Relaxed structures: HgB2C8N8

Hydrostatic pressure was applied to HgB2C8N8. The atoms and the lattice relaxed at each pressure.

HgB2C8N8 (P-3m1), at 0.5 GPa, relaxed in HSE06+D3 (VASP):
{"group": "P-3m1", "cell": {"a": 7.775, "c": 5.889}, "sites": [["B", "2d", "1/3", "2/3", 0.39], ["C", "2d", "1/3", "2/3", 0.6572], ["C", "6i", 0.2231, 0.4462, 0.2988], ["Hg", "1a", 0, 0, 0], ["N", "2d", "1/3", "2/3", 0.8528], ["N", "6i", 0.1425, 0.285, 0.2349]]}

HgB2C8N8 (P-3m1), at 0.5 GPa, relaxed in rev-vdW-DF2 (Quantum ESPRESSO):
{"group": "P-3m1", "cell": {"a": 7.779, "c": 5.848}, "sites": [["B", "2d", "1/3", "2/3", 0.3972], ["C", "2d", "1/3", "2/3", 0.6673], ["C", "6i", 0.2229, 0.4458, 0.3052], ["Hg", "1a", 0, 0, 0], ["N", "2d", "1/3", "2/3", 0.8664], ["N", "6i", 0.1412, 0.2824, 0.242]]}

HgB2C8N8 (P-3m1), at 0.5 GPa, relaxed in r2SCAN+D3(BJ) (VASP):
{"group": "P-3m1", "cell": {"a": 7.755, "c": 5.827}, "sites": [["B", "2d", "1/3", "2/3", 0.396], ["C", "2d", "1/3", "2/3", 0.6665], ["C", "6i", 0.2228, 0.4455, 0.3038], ["Hg", "1a", 0, 0, 0], ["N", "2d", "1/3", "2/3", 0.865], ["N", "6i", 0.1414, 0.2828, 0.2403]]}

HgB2C8N8 (P-3m1), at 1 GPa, relaxed in HSE06+D3 (VASP):
{"group": "P-3m1", "cell": {"a": 7.722, "c": 5.837}, "sites": [["B", "2d", "1/3", "2/3", 0.399], ["C", "2d", "1/3", "2/3", 0.6683], ["C", "6i", 0.2227, 0.4453, 0.3063], ["Hg", "1a", 0, 0, 0], ["N", "2d", "1/3", "2/3", 0.8656], ["N", "6i", 0.1418, 0.2837, 0.24]]}

HgB2C8N8 (P-3m1), at 1 GPa, relaxed in rev-vdW-DF2 (Quantum ESPRESSO):
{"group": "P-3m1", "cell": {"a": 7.721, "c": 5.808}, "sites": [["B", "2d", "1/3", "2/3", 0.4064], ["C", "2d", "1/3", "2/3", 0.6778], ["C", "6i", 0.2224, 0.4449, 0.3127], ["Hg", "1a", 0, 0, 0], ["N", "2d", "1/3", "2/3", 0.8783], ["N", "6i", 0.1405, 0.281, 0.2468]]}

HgB2C8N8 (P-3m1), at 1 GPa, relaxed in r2SCAN+D3(BJ) (VASP):
{"group": "P-3m1", "cell": {"a": 7.695, "c": 5.783}, "sites": [["B", "2d", "1/3", "2/3", 0.4061], ["C", "2d", "1/3", "2/3", 0.6782], ["C", "6i", 0.2222, 0.4445, 0.3122], ["Hg", "1a", 0, 0, 0], ["N", "2d", "1/3", "2/3", 0.8782], ["N", "6i", 0.1406, 0.2813, 0.2459]]}

HgB2C8N8 (P-3m1), at 1.5 GPa, relaxed in HSE06+D3 (VASP):
{"group": "P-3m1", "cell": {"a": 7.676, "c": 5.803}, "sites": [["B", "2d", "1/3", "2/3", 0.406], ["C", "2d", "1/3", "2/3", 0.6764], ["C", "6i", 0.2223, 0.4446, 0.3119], ["Hg", "1a", 0, 0, 0], ["N", "2d", "1/3", "2/3", 0.8748], ["N", "6i", 0.1413, 0.2826, 0.2436]]}

HgB2C8N8 (P-3m1), at 1.5 GPa, relaxed in rev-vdW-DF2 (Quantum ESPRESSO):
{"group": "P-3m1", "cell": {"a": 7.668, "c": 5.778}, "sites": [["B", "2d", "1/3", "2/3", 0.4143], ["C", "2d", "1/3", "2/3", 0.6868], ["C", "6i", 0.222, 0.444, 0.3192], ["Hg", "1a", 0, 0, 0], ["N", "2d", "1/3", "2/3", 0.8883], ["N", "6i", 0.1399, 0.2798, 0.2507]]}

HgB2C8N8 (P-3m1), at 1.5 GPa, relaxed in r2SCAN+D3(BJ) (VASP):
{"group": "P-3m1", "cell": {"a": 7.639, "c": 5.756}, "sites": [["B", "2d", "1/3", "2/3", 0.4147], ["C", "2d", "1/3", "2/3", 0.6877], ["C", "6i", 0.2218, 0.4435, 0.3193], ["Hg", "1a", 0, 0, 0], ["N", "2d", "1/3", "2/3", 0.8885], ["N", "6i", 0.14, 0.2801, 0.2501]]}
